Orthorhombic TaTiZn4 from first principles

TaTiZn4 was derived from ZrTiZn4 (Pmmm) by replacing Zr by Ta.

r2SCAN: meta-GGA DFT, gave the structure
HSE06: hybrid DFT, relaxed for itself

Computing times, on virtual CPUs of a shared AMD EPYC server
Method | k-points | One run
r2SCAN | 13×9×5 | 36 s on 1 CPU
r2SCAN+D3(BJ) | 13×9×5 | 28 s on 1 CPU
HSE06 | 11×7×4 | 48 s on 4 CPUs
HSE03 | 11×7×4 | 46 s on 4 CPUs
One run is the wall time to compute the 6-atom cell from scratch, at fixed geometry with those k-points, plus any analysis of its bands, orbitals and charges, which differs between methods.

The plasma energy is the unscreened one, from the bands' slopes on the Fermi surface, which was sampled on a fine grid of its own, and not on the k-mesh. It is not the plasmon's energy, which is shifted by transitions between bands. Among metals that have been measured, Drude fits to optical data mostly come within 10% of such values for simple and noble metals. They are up to about 40% lower for transition metals and their compounds, and lower still for strongly correlated ones. The mean over directions is a root mean square. Spin-orbit coupling can matter with Ta: in tests on metals with 5d elements, it lowered the plasma energy by 5% typically and 17% at most. The product ρλ of resistivity and mean free path follows from the Fermi surface alone, which was sampled on a fine grid of its own, and not on the k-mesh. It assumes one mean free path λ for all electrons, and gives neither ρ nor λ by itself. The smaller it is, the less resistivity a thin film's or wire's surfaces add. As a guide to real films it is rough: among metals that have been measured, fits to resistivity against thickness match it for some, and are larger for most, at times tenfold. The mean over directions is a harmonic one. Spin-orbit coupling can matter with Ta: in tests on W and Pt, it raised ρλ by 10 to 25%. HSE06 tends to make a metal's bands too wide and its moments too large, so a GGA is often nearer to measurement.

{"space_group": "Pmmm (No. 47)", "abc_angstrom": [2.921, 4.211, 7.294], "angles": [90, 90, 90], "sites": [["Ti", "1g", 0, 0.5, 0.5], ["Zn", "2s", 0.5, 0, 0.3342], ["Zn", "2t", 0.5, 0.5, 0.1677], ["Ta", "1a", 0, 0, 0]]}

Formation energy (eV/atom): r2SCAN gives −0.117, HSE06 gives −0.066
Volume per atom (Å³): r2SCAN gives 14.95, HSE06 gives 15.25
Drude plasma energy (mean over directions), in eV: r2SCAN gives 3.25
Resistivity times mean free path, ρλ (mean over directions), in 10⁻¹⁶ Ω m²: r2SCAN gives 17.2

It has no band gap in r2SCAN, and the states at the Fermi level are mainly Ti d and Ta d. It has none in HSE06 or HSE03 either.

At 0 K, PBEsol in a DFT program finds no imaginary vibration in a supercell of 144 atoms.